Relaxed structures: Pb3Ti2SnO9

In Pb3Ti2SnO9, every Ti atom was replaced by Zr, Nb or Hf. Each began in the structure of Pb3Ti2SnO9, and the atoms and the lattice relaxed within its symmetry.

Pb3Zr2SnO9 (Cm), relaxed in PBEsol (VASP):
{"group": "Cm", "cell": {"a": 10.245, "b": 5.836, "c": 7.167, "beta": 90.67}, "sites": [["O", "2a", 0.0036, 0.5, 0.03], ["O", "2a", 0.1672, 0, 0.6978], ["O", "2a", 0.3324, 0.5, 0.365], ["O", "4b", 0.0815, 0.2623, 0.3461], ["O", "4b", 0.2477, 0.2366, 0.0196], ["O", "4b", 0.4134, 0.2619, 0.6808], ["Pb", "2a", 0.0529, 0, 0.9967], ["Pb", "2a", 0.2182, 0.5, 0.6592], ["Pb", "2a", 0.379, 0, 0.3191], ["Sn", "2a", 0.1814, 0.5, 0.1787], ["Zr", "2a", 0.0182, 0, 0.5082], ["Zr", "2a", 0.3522, 0, 0.8425]]}

Pb3Nb2SnO9 (Cm), unstable to distortion according to a learned potential, relaxed in PBEsol (VASP):
{"group": "Cm", "cell": {"a": 10.416, "b": 5.656, "c": 7.56, "beta": 98.77}, "sites": [["Nb", "2a", 0.025, 0, 0.472], ["Nb", "2a", 0.3471, 0, 0.1486], ["O", "2a", 0.1832, 0, 0.3815], ["O", "2a", 0.3469, 0.5, 0.567], ["O", "2a", 0.4453, 0, 0.9687], ["O", "4b", 0.0818, 0.2407, 0.6751], ["O", "4b", 0.2228, 0.2388, 0.0633], ["O", "4b", 0.446, 0.2381, 0.3221], ["Pb", "2a", 0.0415, 0, 0.9368], ["Pb", "2a", 0.1825, 0.5, 0.2981], ["Pb", "2a", 0.3902, 0, 0.6275], ["Sn", "2a", 0.2273, 0.5, 0.7884]]}

Pb3Hf2SnO9 (Cm), relaxed in PBEsol (VASP):
{"group": "Cm", "cell": {"a": 10.17, "b": 5.8, "c": 7.116, "beta": 90.53}, "sites": [["Hf", "2a", 0.017, 0, 0.5104], ["Hf", "2a", 0.3508, 0, 0.8429], ["O", "2a", 0.0028, 0.5, 0.0286], ["O", "2a", 0.1696, 0, 0.6941], ["O", "2a", 0.3342, 0.5, 0.3645], ["O", "4b", 0.0818, 0.2605, 0.3466], ["O", "4b", 0.2483, 0.2376, 0.0158], ["O", "4b", 0.416, 0.2606, 0.6813], ["Pb", "2a", 0.0492, 0, 0.9975], ["Pb", "2a", 0.2152, 0.5, 0.6623], ["Pb", "2a", 0.378, 0, 0.3239], ["Sn", "2a", 0.1812, 0.5, 0.1787]]}

Pb3Nb2SnO9 (Cm), held on the lattice of Pb3Ti2SnO9, relaxed in r2SCAN (VASP):
{"group": "Cm", "cell": {"a": 9.979, "b": 5.629, "c": 6.943, "beta": 91.2}, "sites": [["Nb", "2a", 0.0181, 0, 0.474], ["Nb", "2a", 0.3482, 0, 0.165], ["O", "2a", 0.0028, 0.5, 0.9782], ["O", "2a", 0.1872, 0, 0.3344], ["O", "2a", 0.3397, 0.5, 0.6388], ["O", "4b", 0.0809, 0.2513, 0.6624], ["O", "4b", 0.2475, 0.245, 0.9994], ["O", "4b", 0.4356, 0.2511, 0.3145], ["Pb", "2a", 0.0289, 0, 0.9684], ["Pb", "2a", 0.1897, 0.5, 0.3124], ["Pb", "2a", 0.366, 0, 0.668], ["Sn", "2a", 0.1816, 0.5, 0.8181]]}

Pb3Nb2SnO9 (Cm), held on the lattice of Pb3Ti2SnO9, relaxed in PBEsol (VASP):
{"group": "Cm", "cell": {"a": 9.945, "b": 5.601, "c": 6.917, "beta": 91.58}, "sites": [["Nb", "2a", 0.0195, 0, 0.4741], ["Nb", "2a", 0.3489, 0, 0.1638], ["O", "2a", 0.0018, 0.5, 0.9785], ["O", "2a", 0.1891, 0, 0.3367], ["O", "2a", 0.3404, 0.5, 0.6352], ["O", "4b", 0.0802, 0.2505, 0.6625], ["O", "4b", 0.2464, 0.2448, 0.0027], ["O", "4b", 0.4373, 0.251, 0.3135], ["Pb", "2a", 0.0267, 0, 0.9697], ["Pb", "2a", 0.1887, 0.5, 0.3121], ["Pb", "2a", 0.3644, 0, 0.665], ["Sn", "2a", 0.1828, 0.5, 0.8175]]}
